Crystal record: Ti2AgZn (I4/mmm)

Ti2AgZn was built from Ti2PdZn (I4/mmm) by replacing Pd by Ag.

The geometry is from PBEsol (our DFT code, 420 eV cutoff) under symmetry constraints. Values from the hybrid HSE06 (our DFT code) follow a separate relaxation.

Computing times, on virtual CPUs of a shared Intel Xeon server
Method | k-points | One run
PBEsol (our DFT code) | 13×13×13 | 68 s on 1 CPU
r2SCAN (our DFT code) | 13×13×13 | 76 s on 1 CPU
HSE06 (our DFT code) | 11×11×11 | 64 s on 8 CPUs
One run is the wall time to compute the 4-atom cell from scratch, at fixed geometry with those k-points, plus any analysis of its bands, orbitals and charges, which differs between methods.

The plasma energy is the unscreened one, from the bands' slopes on the Fermi surface, which was sampled on a fine grid of its own, and not on the k-mesh. It is not the plasmon's energy, which is shifted by transitions between bands. Among metals that have been measured, Drude fits to optical data mostly come within 10% of such values for simple and noble metals. They are up to about 40% lower for transition metals and their compounds, and lower still for strongly correlated ones. The mean over directions is a root mean square. The product ρλ of resistivity and mean free path follows from the Fermi surface alone, which was sampled on a fine grid of its own, and not on the k-mesh. It assumes one mean free path λ for all electrons, and gives neither ρ nor λ by itself. The smaller it is, the less resistivity a thin film's or wire's surfaces add. As a guide to real films it is rough: among metals that have been measured, fits to resistivity against thickness match it for some, and are larger for most, at times tenfold. The mean over directions is a harmonic one, and can be far from the value in any one direction: here the values in the basal plane and along c differ by a factor of up to 2.5. HSE06 tends to make a metal's bands too wide and its moments too large, so a GGA is often nearer to measurement.

The crystal is tetragonal (I4/mmm). Its primitive cell in extended XYZ format, in Å:
4
Lattice="-1.9517 1.9517 4.091 1.9517 -1.9517 4.091 1.9517 1.9517 -4.091" pbc="T T T"
Ti 0 1.952 2.046
Ti 1.952 0 2.046
Zn 0 0 4.091
Ag 0 0 0

Property | PBEsol | HSE06
Formation energy (eV/atom) | −0.071 | 0.048
Volume per atom (Å³) | 15.58 | 16.24
Drude plasma energy (mean over directions), in eV | 5.67 | n/a
Resistivity times mean free path, ρλ (mean over directions), in 10⁻¹⁶ Ω m² | 6.63 | n/a

It has no band gap in PBEsol, and the states at the Fermi level are mainly Ti d. It has none in HSE06 either.

At 0 K, PBEsol finds almost no stiffness against one strain, though PBEsol in the program VASP finds no imaginary vibration at the zone centre.